Relaxed structures: Ca2SnGeTe4

One point defect at a time was put into Ca2SnGeTe4: Ca vacancy (site 2 of 2); Te-on-Ge antisite. The perfect cell has 32 atoms. Its lattice was held, and the atoms relaxed.

A neutral Ca vacancy (site 2 of 2) in Ca2SnGeTe4 (P2/m), 32-atom cell, relaxed in r2SCAN:
{"group": "C2/m", "cell": {"a": 15.428, "b": 17.793, "c": 8.964, "beta": 125.05}, "sites": [["Ca", "2b", 0, 0.5, 0], ["Ca", "4g", 0, 0.2511, 0], ["Ca", "8j", 0.2469, 0.1245, 0.9984], ["Ge", "8j", 0.2429, 0.1229, 0.4885], ["Sn", "2c", 0, 0, 0.5], ["Sn", "2d", 0, 0.5, 0.5], ["Sn", "4h", 0, 0.2447, 0.5], ["Te", "4i", 0.2444, 0.5, 0.7291], ["Te", "4i", 0.2481, 0, 0.7378], ["Te", "8j", 0, 0.3781, 0.7486], ["Te", "8j", 0.0089, 0.1274, 0.2602], ["Te", "8j", 0.2499, 0.2497, 0.2592]]}

A neutral Ca vacancy (site 2 of 2) in Ca2SnGeTe4 (P2/m), 32-atom cell, relaxed in PBEsol:
{"group": "C2/m", "cell": {"a": 15.199, "b": 17.534, "c": 8.858, "beta": 124.96}, "sites": [["Ca", "2b", 0, 0.5, 0], ["Ca", "4g", 0, 0.2497, 0], ["Ca", "8j", 0.2468, 0.1244, 0.9992], ["Ge", "8j", 0.2482, 0.1235, 0.4948], ["Sn", "2c", 0, 0, 0.5], ["Sn", "2d", 0, 0.5, 0.5], ["Sn", "4h", 0, 0.2432, 0.5], ["Te", "4i", 0.2467, 0.5, 0.7307], ["Te", "4i", 0.2492, 0, 0.7381], ["Te", "8j", 0.003, 0.3766, 0.2535], ["Te", "8j", 0.0086, 0.1261, 0.2587], ["Te", "8j", 0.2499, 0.2498, 0.7382]]}

A neutral Ca vacancy (site 2 of 2) in Ca2SnGeTe4 (P2/m), 32-atom cell, relaxed in r2SCAN+rVV10:
{"group": "C2/m", "cell": {"a": 15.332, "b": 17.688, "c": 8.916, "beta": 125.0}, "sites": [["Ca", "2b", 0, 0.5, 0], ["Ca", "4g", 0, 0.2508, 0], ["Ca", "8j", 0.2468, 0.1244, 0.9987], ["Ge", "8j", 0.2449, 0.123, 0.4905], ["Sn", "2c", 0, 0, 0.5], ["Sn", "2d", 0, 0.5, 0.5], ["Sn", "4h", 0, 0.2435, 0.5], ["Te", "4i", 0.2458, 0.5, 0.7306], ["Te", "4i", 0.2486, 0, 0.7383], ["Te", "8j", 0.0011, 0.3774, 0.2525], ["Te", "8j", 0.0085, 0.1263, 0.2583], ["Te", "8j", 0.25, 0.25, 0.7403]]}

A neutral Te-on-Ge antisite in Ca2SnGeTe4 (P2/m), 32-atom cell, relaxed in r2SCAN:
32
Lattice="5.1482 0 7.3385 -7.7138 8.8967 -0.0002 -7.7138 -8.8967 -0.0002" pbc="T T T"
Ca -3.827 -2.237 0.011
Ca -7.728 0.005 0.011
Ca -0.014 0.006 0.011
Ca -11.628 2.247 0.011
Ca -3.863 2.226 0.032
Ca -7.623 4.226 0.153
Te -6.607 -6.299 1.613
Te -2.661 -4.469 1.896
Te -6.379 -2.172 1.917
Te -10.403 0.01 1.903
Te -2.637 0.005 1.867
Te -6.367 2.094 1.941
Te -2.675 4.484 1.885
Te -6.358 6.727 1.944
Ge -5.321 -4.488 3.407
Sn -1.271 2.283 3.582
Sn -1.321 -2.227 3.66
Ge -5.154 0.004 3.68
Te 2.56 0.004 3.68
Sn -8.986 2.236 3.7
Sn -9.036 -2.273 3.778
Ge -4.985 4.497 3.955
Te -3.95 -6.715 5.415
Te -3.94 -2.084 5.42
Te -3.928 2.183 5.444
Te -7.632 -4.474 5.476
Te -7.67 0.005 5.492
Te 0.096 0 5.457
Te -7.645 4.479 5.464
Te -3.699 6.309 5.748
Ca -2.684 -4.216 7.207
Ca -6.444 -2.216 7.328

A neutral Te-on-Ge antisite in Ca2SnGeTe4 (P2/m), 32-atom cell, relaxed in PBEsol:
32
Lattice="5.0739 0 7.2607 -7.5997 8.7672 -0.0021 -7.5997 -8.7672 -0.0021" pbc="T T T"
Ca -3.771 -2.2 0.004
Ca -7.615 0.005 0.01
Ca -0.013 0.005 0.011
Ca -11.455 2.211 0.012
Ca -3.801 2.198 0.031
Ca -7.522 4.156 0.125
Te -6.498 -6.222 1.611
Te -2.621 -4.399 1.875
Te -6.285 -2.121 1.897
Te -10.238 0.002 1.883
Te -2.607 0.003 1.853
Te -2.647 4.421 1.868
Te -6.24 2.11 1.958
Te -6.247 6.582 1.952
Ge -5.187 -4.413 3.466
Sn -1.303 -2.204 3.621
Ge -5.076 0.005 3.639
Te 2.52 0.004 3.643
Sn -1.253 2.24 3.557
Sn -8.899 -2.229 3.72
Sn -8.851 2.213 3.657
Ge -4.964 4.423 3.813
Te -3.907 -6.571 5.326
Te -3.913 -2.1 5.321
Te -7.505 -4.411 5.41
Te -7.545 0.007 5.425
Te 0.081 0.008 5.398
Te -3.866 2.131 5.381
Te -7.531 4.409 5.402
Te -3.652 6.232 5.667
Ca -2.629 -4.147 7.153
Ca -6.352 -2.187 7.247

A neutral Te-on-Ge antisite in Ca2SnGeTe4 (P2/m), 32-atom cell, relaxed in r2SCAN+rVV10:
32
Lattice="5.1153 0 7.3024 -7.6662 8.8441 0.001 -7.6662 -8.8441 0.001" pbc="T T T"
Ca -3.805 -2.223 0.01
Ca -7.681 0.005 0.013
Ca -0.014 0.005 0.01
Ca -11.555 2.233 0.013
Ca -3.838 2.215 0.033
Ca -7.578 4.201 0.147
Te -6.562 -6.271 1.611
Te -2.642 -4.441 1.886
Te -6.344 -2.154 1.906
Te -10.332 0.009 1.892
Te -2.622 0.005 1.859
Te -6.317 2.1 1.947
Te -2.661 4.458 1.877
Te -6.314 6.667 1.945
Ge -5.271 -4.463 3.428
Sn -1.317 -2.218 3.643
Sn -1.263 2.264 3.571
Ge -5.123 0.004 3.662
Te 2.542 0.004 3.663
Sn -8.928 2.227 3.683
Sn -8.981 -2.253 3.755
Ge -4.973 4.472 3.9
Te -3.931 -6.656 5.381
Te -7.583 -4.447 5.449
Te -3.928 -2.091 5.38
Te 0.087 0.001 5.435
Te -3.9 2.164 5.42
Te -7.602 4.451 5.44
Te -7.622 0.005 5.467
Te -3.681 6.28 5.715
Ca -2.666 -4.192 7.179
Ca -6.406 -2.205 7.293
